Relaxed structures: Ba2In2O5

In Ba2In2O5, one In atom in 8 (6-fold site) was replaced by Si, Ga or Ge. All runs used one cell of 36 atoms, in which the atoms and the lattice relaxed.

Ba2In2O5 (Ima2), relaxed in r2SCAN+D3(BJ)-ATM:
{"group": "Ima2", "cell": {"a": 16.675, "b": 6.118, "c": 5.966}, "sites": [["Ba", "8c", 0.109, 0.5149, 0.5], ["In", "4a", 0, 0, 0.5049], ["In", "4b", 0.25, 0.0625, 0.4741], ["O", "4b", 0.25, 0.133, 0.1314], ["O", "8c", 0.0082, 0.2458, 0.2512], ["O", "8c", 0.137, 0.554, 0.0262]]}

Si substituting for In (6-fold site) in Ba2In2O5 (Ima2), 1 in 8, relaxed in r2SCAN:
36
Lattice="-0.0339 5.9161 -5.8321 -0.0118 5.908 5.8238 8.6349 2.9238 2.927" pbc="T T T"
O 2.333 6.209 -3.07
In 0.116 5.918 -2.96
Ba 6.712 8.759 -2.896
O 0.066 4.454 -1.466
O 4.299 5.11 -0.71
O 4.291 11.059 -0.737
O 6.195 8.567 -0.107
O 2.24 8.676 -0.146
O 2.161 2.824 -0.038
Ba 6.715 5.921 -0.025
In -0.034 8.857 -0.042
In 4.296 3.169 0.106
Ba 1.877 5.941 0.114
In 4.244 9.17 0.143
O 0.082 10.302 1.396
O 8.488 10.326 1.455
O 4.363 3.602 2.164
O 4.263 9.578 2.192
O 2.62 6.236 2.686
O 6.416 6.068 2.811
O 6.285 11.966 2.832
Ba 1.873 3.019 2.863
In 8.607 5.888 2.889
Ba 1.861 8.705 2.891
Ba 6.704 8.8 2.857
In 4.449 5.514 3.037
In 4.259 11.467 3.069
O -0.01 4.656 4.151
O 8.512 4.437 4.359
O 8.489 10.115 4.542
O 8.611 7.596 4.582
Ba 1.878 5.978 5.65
Ba 6.726 5.918 5.843
O 6.53 8.751 5.808
Si 8.241 8.836 5.805
O 8.533 10.074 7.048

Si substituting for In (6-fold site) in Ba2In2O5 (Ima2), 1 in 8, relaxed in PBEsol:
36
Lattice="-0.0277 5.9108 -5.8063 -0.0088 5.9069 5.8022 8.5473 2.9296 2.914" pbc="T T T"
O 2.313 6.242 -3.1
In 0.107 5.912 -2.95
Ba 6.654 8.752 -2.884
O 0.105 4.451 -1.455
O 4.258 5.158 -0.684
O 4.26 11.088 -0.696
O 2.232 8.641 -0.159
O 2.182 2.764 -0.069
O 6.174 8.563 -0.107
Ba 6.66 5.939 -0.026
In 4.262 3.216 0.12
Ba 1.853 5.955 0.118
In 4.223 9.176 0.154
O 0.099 10.287 1.4
O 8.401 10.321 1.452
O -0.01 4.657 1.639
O 4.316 3.592 2.189
O 4.227 9.546 2.219
O 2.542 6.219 2.692
O 6.338 6.114 2.769
Ba 6.655 8.793 2.843
O 6.232 11.994 2.806
Ba 1.852 3.001 2.856
In 8.525 5.888 2.873
Ba 1.839 8.684 2.881
In 8.517 11.785 2.869
In 4.386 5.52 3.037
In 4.218 11.462 3.055
O -0.003 4.655 4.137
O 8.41 4.447 4.338
O 8.4 10.111 4.526
Ba 1.854 5.978 5.636
Ba 6.673 5.93 5.817
O 6.438 8.715 5.766
Si 8.167 8.832 5.78
O 8.425 10.078 7.031

Si substituting for In (6-fold site) in Ba2In2O5 (Ima2), 1 in 8, relaxed in r2SCAN+D3(BJ)-ATM:
36
Lattice="-0.0338 5.8954 -5.8152 -0.0123 5.8864 5.8059 8.6169 2.9126 2.9176" pbc="T T T"
O 2.327 6.187 -3.061
In 0.106 5.898 -2.952
Ba 6.696 8.733 -2.89
O 0.064 4.439 -1.462
O 4.291 5.092 -0.707
O 4.282 11.017 -0.738
O 6.191 8.54 -0.107
O 2.237 8.642 -0.147
O 2.156 2.815 -0.041
Ba 6.701 5.895 -0.024
In -0.035 8.828 -0.044
In 4.287 3.147 0.1
Ba 1.874 5.918 0.108
In 4.238 9.13 0.138
O 0.084 10.265 1.391
O 8.467 10.289 1.451
O 4.352 3.584 2.155
O 4.256 9.542 2.183
O 2.601 6.207 2.68
O 6.4 6.045 2.801
O 6.272 11.926 2.823
Ba 1.87 3.01 2.857
In 8.591 5.864 2.878
Ba 1.859 8.68 2.884
Ba 6.688 8.767 2.853
In 4.434 5.498 3.022
In 4.25 11.431 3.057
O -0.007 4.64 4.14
O 8.491 4.421 4.347
O 8.475 10.079 4.53
O 8.593 7.564 4.566
Ba 1.879 5.957 5.638
Ba 6.707 5.897 5.823
O 6.519 8.722 5.791
Si 8.229 8.804 5.788
O 8.516 10.042 7.031

Ga substituting for In (6-fold site) in Ba2In2O5 (Ima2), 1 in 8, relaxed in r2SCAN:
36
Lattice="-0.0128 6.0082 -5.8914 -0.0239 6.0122 5.8956 8.4807 2.9811 2.9399" pbc="T T T"
O 2.309 6.283 -3.095
Ba 1.801 8.933 -2.948
O 0.061 4.525 -1.478
O 4.195 5.265 -0.74
O 4.209 11.273 -0.704
O 6.113 8.662 -0.2
O 2.196 2.768 -0.106
O 2.286 8.764 -0.132
Ba 6.627 5.976 -0.024
Ba 1.807 6.098 -0.029
In -0.012 9.016 -0.024
In 8.344 8.991 -0.041
In 4.125 3.379 0.157
In 4.232 9.375 0.166
O 0.071 10.49 1.454
O 8.329 10.484 1.471
O 0.106 4.606 1.555
O 4.194 3.768 2.22
O 4.224 9.754 2.222
Ba 6.635 2.904 2.809
O 6.151 6.247 2.799
O 6.161 12.247 2.831
Ga 0.268 6.025 2.929
In 8.451 5.995 2.911
O 2.277 6.272 2.853
Ba 1.806 8.967 2.946
In 4.222 5.623 3.138
Ba 6.608 8.929 3.07
In 4.207 11.654 3.097
O 0.119 4.621 4.33
O 8.313 4.521 4.389
O 8.419 10.427 4.492
O 5.937 8.664 5.716
Ba 1.819 6.09 5.91
Ba 6.622 6.165 5.889
O 8.393 10.378 7.257

Ga substituting for In (6-fold site) in Ba2In2O5 (Ima2), 1 in 8, relaxed in PBEsol:
36
Lattice="-0.0118 6.0085 -5.8652 -0.0191 6.0112 5.868 8.3908 2.9844 2.9288" pbc="T T T"
O 2.274 6.314 -3.097
Ba 1.778 8.923 -2.934
O 0.081 4.529 -1.467
O 4.153 5.283 -0.719
O 4.17 11.293 -0.68
O 6.048 8.627 -0.229
O 2.266 8.73 -0.157
O 2.186 2.728 -0.123
Ba 6.561 5.992 -0.019
Ba 1.785 6.106 -0.026
In -0.009 9.015 -0.024
In 8.258 8.994 -0.037
In 4.096 3.384 0.16
In 4.192 9.381 0.167
O 0.111 4.599 1.547
O 0.095 10.484 1.453
O 8.229 10.481 1.47
O 4.153 3.745 2.228
O 4.183 9.736 2.228
Ba 6.57 2.899 2.805
O 2.255 6.305 2.82
O 6.086 6.288 2.765
O 6.097 12.283 2.798
Ga 0.251 6.025 2.916
In 8.36 5.997 2.901
Ba 1.787 8.952 2.936
In 4.179 5.616 3.128
Ba 6.544 8.924 3.065
In 4.162 11.648 3.084
O 0.126 4.621 4.316
O 8.21 4.53 4.379
O 8.318 10.436 4.474
O 5.913 8.66 5.684
Ba 1.798 6.097 5.885
Ba 6.558 6.178 5.87
O 8.294 10.379 7.235

Ga substituting for In (6-fold site) in Ba2In2O5 (Ima2), 1 in 8, relaxed in r2SCAN+D3(BJ)-ATM:
36
Lattice="-0.0122 5.9881 -5.8725 -0.0238 5.992 5.8765 8.4708 2.9716 2.93" pbc="T T T"
O 2.305 6.258 -3.083
Ba 1.8 8.906 -2.941
O 0.059 4.51 -1.474
O 4.191 5.256 -0.733
O 4.204 11.243 -0.698
O 6.106 8.635 -0.197
O 2.197 2.761 -0.106
O 2.282 8.737 -0.13
Ba 6.62 5.951 -0.026
Ba 1.807 6.073 -0.031
In -0.012 8.986 -0.025
In 8.334 8.961 -0.042
In 4.125 3.365 0.155
In 4.226 9.342 0.165
O 0.069 10.455 1.449
O 0.102 4.588 1.548
O 8.322 10.45 1.464
O 4.19 3.747 2.217
O 4.219 9.714 2.219
Ba 6.626 2.898 2.799
O 2.273 6.249 2.843
O 6.144 6.225 2.792
O 6.155 12.202 2.824
Ga 0.262 6.005 2.918
In 8.441 5.975 2.9
Ba 1.805 8.941 2.934
In 4.216 5.607 3.127
Ba 6.6 8.903 3.053
In 4.203 11.617 3.086
O 0.114 4.604 4.315
O 8.306 4.505 4.374
O 8.411 10.392 4.475
O 5.943 8.646 5.702
Ba 1.817 6.067 5.889
Ba 6.613 6.141 5.866
O 8.386 10.346 7.234

Ge substituting for In (6-fold site) in Ba2In2O5 (Ima2), 1 in 8, relaxed in r2SCAN:
36
Lattice="0.008 6.0092 -5.9124 0.0071 6.0061 5.9092 8.4221 3.0134 2.9539" pbc="T T T"
O 2.283 6.31 -3.096
Ba 1.861 8.987 -2.98
Ba 6.58 8.971 -2.999
O 0.132 4.517 -1.478
O 4.225 5.198 -0.795
O 6.151 8.714 -0.151
O 2.244 2.769 -0.103
O 2.274 8.74 -0.146
Ba 6.58 6.036 -0.013
Ba 1.859 6.052 0.01
In 0.016 9.007 -0.038
In 8.424 9.021 -0.041
In 4.253 3.314 0.113
In 4.225 9.363 0.128
O 0.147 10.458 1.445
O 8.296 10.519 1.479
O 0.082 4.636 1.591
O 4.21 3.832 2.145
O 4.216 9.789 2.173
O 6.179 6.265 2.83
O 6.174 12.286 2.828
Ge 0.019 6.008 2.932
In 8.421 6.022 2.922
O 2.112 6.173 2.886
Ba 1.858 8.906 2.95
Ba 6.588 8.96 2.968
In 4.178 5.704 3.081
In 4.218 11.671 3.078
O 0.088 4.656 4.296
O 8.294 4.561 4.408
O 8.358 10.398 4.539
O 4.214 5.232 5.122
O 6.322 8.857 5.842
Ba 1.847 6.074 5.874
Ba 6.576 6.131 5.895
O 8.355 10.367 7.245

Ge substituting for In (6-fold site) in Ba2In2O5 (Ima2), 1 in 8, relaxed in PBEsol:
36
Lattice="0.0074 6.0068 -5.8845 0.0068 6.0054 5.8831 8.352 3.0125 2.9411" pbc="T T T"
O 2.266 6.343 -3.11
Ba 6.531 8.949 -2.982
Ba 1.838 8.966 -2.963
O 0.15 4.521 -1.468
O 4.188 5.23 -0.76
O 2.261 8.705 -0.174
O 6.096 8.678 -0.176
O 2.242 2.725 -0.13
Ba 1.835 6.07 0.01
Ba 6.53 6.054 -0.011
In 0.016 9.004 -0.037
In 8.354 9.018 -0.042
In 4.218 3.332 0.124
In 4.191 9.368 0.138
O 0.162 10.45 1.446
O 8.211 10.51 1.475
O 0.096 4.626 1.575
O 4.175 3.796 2.173
O 4.179 9.756 2.199
O 6.11 6.307 2.788
O 6.117 12.315 2.791
Ge 0.015 6.006 2.918
In 8.351 6.021 2.908
O 2.103 6.204 2.859
Ba 1.835 8.889 2.942
Ba 6.541 8.946 2.957
In 4.143 5.685 3.081
In 4.18 11.661 3.07
O 0.1 4.652 4.286
O 8.206 4.566 4.392
O 8.275 10.404 4.512
O 4.182 5.262 5.139
Ba 1.825 6.086 5.85
O 6.262 8.821 5.799
Ba 6.531 6.141 5.874
O 8.269 10.368 7.224

Ge substituting for In (6-fold site) in Ba2In2O5 (Ima2), 1 in 8, relaxed in r2SCAN+D3(BJ)-ATM:
36
Lattice="0.0088 5.9871 -5.8938 0.0076 5.9833 5.8899 8.408 3.0029 2.944" pbc="T T T"
O 2.278 6.289 -3.087
Ba 6.567 8.943 -2.988
Ba 1.862 8.957 -2.97
O 0.134 4.5 -1.473
O 4.219 5.177 -0.794
O 6.143 8.68 -0.153
O 2.239 2.758 -0.101
O 2.27 8.704 -0.148
Ba 1.859 6.026 0.009
Ba 6.567 6.011 -0.012
In 0.017 8.973 -0.037
In 8.411 8.989 -0.04
In 4.248 3.292 0.108
In 4.218 9.323 0.122
O 0.151 10.419 1.442
O 8.28 10.48 1.474
O 0.082 4.616 1.585
O 4.203 3.821 2.135
O 4.209 9.752 2.164
O 6.172 6.242 2.82
O 6.166 12.244 2.817
Ge 0.021 5.985 2.923
In 8.407 6 2.913
O 2.103 6.147 2.877
Ba 1.859 8.874 2.942
Ba 6.575 8.929 2.959
In 4.17 5.695 3.066
In 4.212 11.634 3.064
O 0.089 4.637 4.285
O 8.278 4.545 4.396
O 8.345 10.362 4.522
O 4.207 5.213 5.103
O 6.317 8.826 5.824
Ba 1.847 6.05 5.857
Ba 6.562 6.107 5.876
O 8.342 10.331 7.224
